Computed properties of VFe3 (Pm-3m)

This crystal was modelled from VCo3 (Pm-3m) by replacing Co by Fe.

VASP relaxed the cell in r2SCAN, with PBE PAW potentials (V_sv, Fe), a 500 eV cutoff, Gaussian smearing of 0.1 eV. A copy was also relaxed with the machine-learned potential MACE-MPA-0.

Computing times, on virtual CPUs of a shared Intel Xeon server
Method | k-points | One run
r2SCAN (VASP) | 10×10×10 | not given
r2SCAN (GPAW) | 10×10×10 | 17 min on 4 CPUs
r2SCAN+SOC (VASP) | 10×10×10 | not given
rSCAN (GPAW) | 10×10×10 | 14 min on 2 CPUs
MS-B86bl (VASP) | 10×10×10 | not given
RPA@PBEsol (VASP) | n/a | not given
MACE-MPA-0 | n/a | under 1 s on 1 CPU
One run is the wall time to compute the 4-atom cell from scratch, at fixed geometry with those k-points, plus any analysis of its bands, orbitals and charges, which differs between methods. The RPA's time for a cell covers about twenty starts of its program, on the primitive cell and several k-meshes, which count as one run.

r2SCAN tends to overstate a metal's moments. Bulk VFe3 was computed with parallel spins. At its relaxed geometry under PBEsol, the lower of two antiparallel starts ends about 30 meV per magnetic atom higher, and no other order was tried. That test may not hold for r2SCAN, which finds much larger moments.

The crystal is cubic (Pm-3m). Its primitive cell in extended XYZ format, in Å:
4
Lattice="3.6329 0 0 0 3.6329 0 0 0 3.6329" pbc="T T T"
V 0 0 0
Fe 0 1.816 1.816
Fe 1.816 0 1.816
Fe 1.816 1.816 0

At 0 K, PBEsol in the program VASP finds no imaginary vibration at the zone centre, though MACE-MPA-0 finds it unstable against strain. In r2SCAN it is unstable against its elements. The RPA's numerical error is about 5 meV per atom in a crystal with a clear gap and 15 in one without (40 in a magnetic metal), or at times three times that, so it doesn't resolve smaller differences. Its formation energies count from magnetic elements whose own energies can be 0.1 to 0.2 eV per atom off. In RPA@PBEsol (VASP), at the r2SCAN geometry and so with some strain energy, this crystal's formation energy from the elements is −0.013 eV/atom.

Property | Method and value
Formation energy (eV/atom) | MACE-MPA-0 gives −0.049
Volume per atom (Å³) | MACE-MPA-0 gives 11.12